Relaxed structures: CrCo3

The outermost plane of Co on both faces of a (0001) film of CrCo3 was replaced by Fe, Ni or Ir. The film has 16 atoms in its cell. They relaxed, at the in-plane lattice that an earlier step gave it.

A (0001) film of CrCo3, about 8 Å thick, spin-polarized, relaxed in PBEsol (doubtful):
16
Lattice="4.904 0 0 -2.452 4.247 0 0 0 18.8626" pbc="T T F"
Co 1.241 0.717 6.514
Co 3.663 0.717 6.514
Cr 0 2.831 6.537
Co 2.452 2.814 6.514
Co 0 1.41 8.447
Cr 2.452 1.416 8.427
Co -1.231 3.542 8.447
Co 1.231 3.542 8.447
Co 1.221 0.705 10.415
Co 3.683 0.705 10.415
Cr 0 2.831 10.436
Co 2.452 2.837 10.415
Co 0 1.433 12.348
Cr 2.452 1.416 12.326
Co -1.211 3.53 12.348
Co 1.211 3.53 12.348

A (0001) film of CrCo3, about 8 Å thick, with Fe for the outermost Co, spin-polarized, relaxed in PBEsol (doubtful):
16
Lattice="4.904 0 0 -2.452 4.247 0 0 0 18.8338" pbc="T T F"
Fe 1.237 0.714 6.447
Fe 3.667 0.714 6.447
Fe 2.452 2.819 6.447
Cr 0 2.831 6.513
Co 0 1.408 8.418
Cr 2.452 1.416 8.397
Co -1.233 3.543 8.418
Co 1.233 3.543 8.418
Co 1.219 0.704 10.416
Co 3.685 0.704 10.416
Cr 0 2.831 10.437
Co 2.452 2.839 10.416
Cr 2.452 1.416 12.32
Fe 0 1.428 12.387
Fe -1.215 3.533 12.387
Fe 1.215 3.533 12.387

A (0001) film of CrCo3, about 8 Å thick, with Ni for the outermost Co, spin-polarized, relaxed in PBEsol (doubtful):
16
Lattice="4.904 0 0 -2.452 4.247 0 0 0 18.8338" pbc="T T F"
Ni 1.24 0.716 6.469
Ni 3.664 0.716 6.469
Ni 2.452 2.815 6.469
Cr 0 2.831 6.55
Cr 2.452 1.416 8.428
Co 0 1.415 8.455
Co -1.227 3.539 8.455
Co 1.227 3.539 8.455
Co 1.226 0.708 10.379
Co 3.679 0.708 10.379
Cr 0 2.831 10.405
Co 2.452 2.832 10.379
Cr 2.452 1.416 12.283
Ni 0 1.432 12.365
Ni -1.212 3.531 12.365
Ni 1.212 3.531 12.365

A (0001) film of CrCo3, about 8 Å thick, with Ir for the outermost Co, spin-polarized, relaxed in PBEsol:
16
Lattice="4.904 0 0 -2.452 4.247 0 0 0 18.8338" pbc="T T F"
Ir 1.234 0.713 6.358
Ir 3.67 0.713 6.358
Ir 2.452 2.822 6.358
Cr 0 2.831 6.462
Co 0 1.413 8.445
Cr 2.452 1.416 8.429
Co -1.228 3.541 8.445
Co 1.228 3.541 8.445
Co 1.224 0.706 10.389
Co 3.68 0.706 10.389
Cr 0 2.831 10.405
Co 2.452 2.834 10.389
Cr 2.452 1.416 12.372
Ir 0 1.425 12.476
Ir -1.218 3.534 12.476
Ir 1.218 3.534 12.476
